Relaxed structures: Sc2Co3Pt

One point defect at a time was put into Sc2Co3Pt: Sc vacancy; Pt-on-Co antisite; O interstitial. The perfect cell has 24 atoms. Its lattice was held, and the atoms relaxed.

A neutral Sc vacancy in Sc2Co3Pt (R-3m), 24-atom cell, spin-polarized, relaxed in PBEsol:
{"group": "R3m", "cell": {"a": 9.596, "c": 12.685}, "sites": [["Co", "9b", 0.0829, 0.1659, 0.1627], ["Co", "9b", 0.168, 0.084, 0.8349], ["Co", "18c", 0.0772, 0.4085, 0.1679], ["Pt", "3a", 0, 0, 0.9988], ["Pt", "9b", 0.0112, 0.5056, 0.0003], ["Sc", "3a", 0, 0, 0.4138], ["Sc", "9b", 0.0314, 0.5157, 0.37], ["Sc", "9b", 0.1671, 0.3342, 0.9525]]}

A neutral Sc vacancy in Sc2Co3Pt (R-3m), 24-atom cell, spin-polarized, relaxed in r2SCAN (doubtful):
{"group": "R3m", "cell": {"a": 9.608, "c": 13.255}, "sites": [["Co", "9b", 0.0832, 0.1664, 0.1618], ["Co", "9b", 0.1677, 0.0839, 0.8347], ["Co", "18c", 0.08, 0.413, 0.1702], ["Pt", "3a", 0, 0, 0.9991], ["Pt", "9b", 0.0111, 0.5055, 0.0007], ["Sc", "3a", 0, 0, 0.4046], ["Sc", "9b", 0.0301, 0.5151, 0.3735], ["Sc", "9b", 0.167, 0.334, 0.9481]]}

A neutral Pt-on-Co antisite in Sc2Co3Pt (R-3m), 24-atom cell, spin-polarized, relaxed in PBEsol:
{"group": "C2/m", "cell": {"a": 10.11, "b": 9.596, "c": 6.969, "beta": 94.12}, "sites": [["Co", "2a", 0, 0, 0], ["Co", "4f", 0.25, 0.25, 0.5], ["Co", "8j", 0.1239, 0.1248, 0.251], ["Co", "8j", 0.1343, 0.3741, 0.2582], ["Pt", "2b", 0, 0.5, 0], ["Pt", "4h", 0, 0.2517, 0.5], ["Pt", "4i", 0.2429, 0, 0.997], ["Sc", "4i", 0.1289, 0, 0.6167], ["Sc", "4i", 0.1323, 0.5, 0.6189], ["Sc", "8j", 0.1194, 0.249, 0.8798]]}

A neutral Pt-on-Co antisite in Sc2Co3Pt (R-3m), 24-atom cell, spin-polarized, relaxed in r2SCAN (doubtful):
{"group": "C2/m", "cell": {"a": 10.434, "b": 9.608, "c": 7.092, "beta": 96.42}, "sites": [["Co", "2a", 0, 0, 0], ["Co", "4f", 0.25, 0.25, 0.5], ["Co", "8j", 0.1238, 0.1249, 0.2502], ["Co", "8j", 0.1332, 0.373, 0.257], ["Pt", "2b", 0, 0.5, 0], ["Pt", "4h", 0, 0.252, 0.5], ["Pt", "4i", 0.2442, 0, 0.9979], ["Sc", "4i", 0.1337, 0, 0.6121], ["Sc", "4i", 0.1365, 0.5, 0.6161], ["Sc", "8j", 0.1151, 0.2488, 0.8837]]}

A neutral O interstitial in Sc2Co3Pt (R-3m), 24-atom cell, spin-polarized, relaxed in PBEsol:
25
Lattice="0 5.5404 4.2282 -4.7981 -2.7702 4.2282 4.7981 -2.7702 4.2282" pbc="T T T"
Co -1.178 0.581 2.15
Co 1.191 0.577 2.165
Sc 2.399 -1.555 3.677
Sc -0.051 2.689 3.677
Sc -2.399 -1.496 3.808
Pt 2.399 1.275 4.214
Pt -2.399 1.219 4.258
Pt 0.048 5.458 4.258
Sc 0.032 -0.092 4.858
Co 2.399 -0.208 6.294
Co 1.116 2.015 6.294
Co -1.191 -2.194 6.394
Co 1.178 -2.189 6.378
Co -2.399 -0.1 6.394
Co -3.587 1.949 6.378
Co -1.211 1.949 6.378
Co 0.01 4.063 6.378
O 2.399 1.274 7.393
Sc 0.051 -0.081 7.905
Pt -0.048 2.687 8.486
Sc -0.032 -2.862 9.086
Sc -2.399 1.237 9.086
Sc 2.399 1.274 9.405
Co -1.116 -0.755 10.522
Co -0.01 1.293 10.606

A neutral O interstitial in Sc2Co3Pt (R-3m), 24-atom cell, spin-polarized, relaxed in r2SCAN (doubtful):
25
Lattice="0 5.5471 4.4184 -4.8039 -2.7736 4.4184 4.8039 -2.7736 4.4184" pbc="T T T"
Co -1.18 0.579 2.259
Co 1.205 0.585 2.264
Sc 2.402 -1.6 3.777
Sc -0.087 2.712 3.776
Sc -2.402 -1.497 3.885
Pt 2.402 1.276 4.403
Pt -2.402 1.194 4.458
Sc 0.04 -0.089 5.12
Co 2.402 -0.195 6.552
Co 1.127 2.012 6.551
Co -1.205 -2.189 6.682
Co 1.18 -2.195 6.677
Co -2.402 -0.116 6.682
Co -3.589 1.952 6.678
Co -1.215 1.952 6.678
Co 0.007 4.069 6.678
O 2.402 1.28 7.863
Sc 0.087 -0.061 8.195
Pt -4.732 2.704 8.876
Pt -0.072 2.704 8.876
Sc -0.04 -2.862 9.539
Sc -2.402 1.231 9.538
Sc 2.402 1.275 9.829
Co -1.127 -0.762 10.969
Co -0.007 1.296 11.096
